Magnetic moments of La2Co2Cd (P4/mbm)

The starting structure is that of MgLa2Ni2 (P4/mbm), with Ni replaced by Co, and Mg replaced by Cd.

Method
VASP relaxed the atoms and the lattice in PBE, with PBE PAW potentials (Co, Cd, La), a 520 eV cutoff, Gaussian smearing of 0.1 eV and 4×4×7 k-points along the computed cell's own vectors. The spins are collinear and spin–orbit coupling is left out, so no moment has an orbital part. An atom's moment is the part within a sphere round it, so the atoms' moments needn't add up to the cell's. In a test, such moments on V to Ni lay typically 0.2 to 0.4 μB from measured ordered moments. In a test, a search of spin orders like the one below ended with antiparallel spins for three in four known antiferromagnets, and with parallel ones for seven in eight ferromagnets.

Computing times, on virtual CPUs of a shared Intel Xeon server
Method | k-points | Work | Runs | Total CPU time
PBE (VASP) | 4×4×7 | 1 cell of 10 atoms, relaxed | 8 | 14 h
A total includes any relaxation, mostly from another method's geometry, and further runs for band edges, spin states, other properties or references, whose cells and meshes can differ.

The PBE formation energy is against the pure elements, each relaxed by the same method, and has no fitted corrections. In a test on known compounds, such values lay typically 0.05 eV per atom from measured enthalpies, and over 0.18 in one case of ten. It doesn't show whether the crystal is stable against other compounds.

Results
Net spin moment of the 10-atom cell: PBE gives 2.39 μB
Formation energy: PBE gives −0.119 eV/atom
Volume: PBE gives 22.57 Å³ per atom

In PBE the state given has parallel spins, and no gap or one of under 0.1 eV. Its spins started with sizes of 2.5 μB on Co. The crystal was first relaxed from a start with parallel spins, and two other patterns of signs were then tried at that geometry. The first state is the one given. The nearest other had antiparallel spins that cancel, and lay within 1 meV per atom of Co of it, above or below. So small a difference leaves the true order open. The relaxation kept the symmetry of the atoms and their starting spins. Any distortions of under 0.02 Å were then averaged out.

Structure
The crystal is tetragonal (P4/mbm). Its 10-atom cell in JSON:
{"lattice_angstrom": [[7.4605, 0.0, 0.0], [0.0, 7.4605, 0.0], [0.0, 0.0, 4.0553]], "species": ["Co", "Co", "Co", "Co", "Cd", "Cd", "La", "La", "La", "La"], "fractional": [[0.6073, 0.1073, 0.0], [0.8927, 0.6073, 0.0], [0.3927, 0.8927, 0.0], [0.1073, 0.3927, 0.0], [0.5, 0.5, 0.0], [0.0, 0.0, 0.0], [0.8201, 0.3201, 0.5], [0.6799, 0.8201, 0.5], [0.3201, 0.1799, 0.5], [0.1799, 0.6799, 0.5]]}

Spin moments in μB, in the same order of atoms:
PBE: 0.81 0.81 0.81 0.81 −0.01 −0.01 −0.10 −0.10 −0.10 −0.10